Relaxed structures: PbSiSb2

In PbSiSb2, every Pb atom was replaced by Ge or Cd. Each began in the structure of PbSiSb2, and the atoms and the lattice relaxed within its symmetry.

CdSiSb2 (R3m), relaxed in rev-vdW-DF2 (VASP):
{"group": "R3m", "cell": {"a": 4.464, "c": 21.922}, "sites": [["Cd", "3a", 0, 0, 0.5032], ["Sb", "3a", 0, 0, 0.3731], ["Sb", "3a", 0, 0, 0.8785], ["Si", "3a", 0, 0, 0.9952]]}

CdSiSb2 (R3m), held on the lattice of PbSiSb2, relaxed in rev-vdW-DF2 (VASP):
{"group": "R3m", "cell": {"a": 4.159, "c": 28.112}, "sites": [["Cd", "3a", 0, 0, 0.5017], ["Sb", "3a", 0, 0, 0.1067], ["Sb", "3a", 0, 0, 0.632], ["Si", "3a", 0, 0, 0.0096]]}
